Crystal record: ScTeBr (C2/m)

ScTeBr was modelled from AlSBr (C2/m) by replacing Al by Sc, then replacing S by Te.

The geometry is from r2SCAN+D3(BJ) (our DFT code, 500 eV cutoff) under symmetry constraints. Values from the hybrid HSE06+D3(BJ) (our DFT code) and rVV10 (our DFT code) follow a separate relaxation.

Computing times, on virtual CPUs of a shared AMD EPYC server
Method | k-points | One run
r2SCAN+D3(BJ) (our DFT code) | 7×5×7 | 73 s on 1 CPU
r2SCAN+D3(BJ) (VASP) | 7×5×7 | not given
rVV10 (our DFT code) | 7×5×7 | 52 s on 1 CPU
r2SCAN (VASP) | 7×5×7 | not given
DD-r2SCANH (our DFT code) | 4×3×4 | 71 s on 2 CPUs
HSE06+D3(BJ) (our DFT code) | 4×3×4 | 77 s on 1 CPU
One run is the wall time to compute the 6-atom cell from scratch, at fixed geometry with those k-points, plus any analysis of its bands, orbitals and charges, which differs between methods. One run of DD-r2SCANH (our DFT code) leaves out the run for its permittivity. Semilocal runs correct the energies, forces and stresses of HSE06+D3(BJ) (our DFT code) for a coarse k-mesh, and a single run's time leaves them out.

A machine-learned potential finds that this structure, once disturbed, distorts and gains at least 109 meV per atom. Spin-orbit coupling is left out of the properties listed below, though the crystal holds Te. The formation energy's elemental references include the Br2 molecule. HSE06+D3(BJ) (our DFT code): In tests on layered crystals, this functional made a layer's own lattice about 1% too small, and put the layers about 3% too close. The HSE06+D3(BJ) k-mesh is coarse, which can put its gap about 0.05 eV off.

Band gap (eV): r2SCAN+D3(BJ) gives 1.46, HSE06+D3(BJ) gives 1.84, rVV10 gives 1.06
Formation energy (eV/atom): r2SCAN+D3(BJ) gives −1.638, HSE06+D3(BJ) gives −1.589, rVV10 gives −1.442
Volume per atom (Å³): r2SCAN+D3(BJ) gives 34.95, HSE06+D3(BJ) gives 32.70, rVV10 gives 34.94
Harmonic-mean electron mass (m_e): r2SCAN+D3(BJ) gives 1.158, HSE06+D3(BJ) gives 0.911, rVV10 gives 1.124

In r2SCAN+D3(BJ) the gap is indirect; the valence edge is mainly Te p; the conduction edge is mainly Sc d. The hybrid DD-r2SCANH in our DFT code disagrees on the band gap, giving 2.55 eV. BEEF-vdW in the program VASP disagrees on the volume per atom, giving 38.28 Å³.

At 0 K, r2SCAN+D3(BJ) finds no imaginary vibration at the zone centre, though rVV10 finds almost no stiffness against one strain.

Monoclinic, C2/m (No. 12), with a = 14.131 Å, b = 4.466 Å, c = 7.664 Å, β = 119.9°
Sc 4i (0.8733, 0, 0.039)
Te 4i (0.3569, 0, 0.243)
Br 4i (0.0928, 0, 0.266)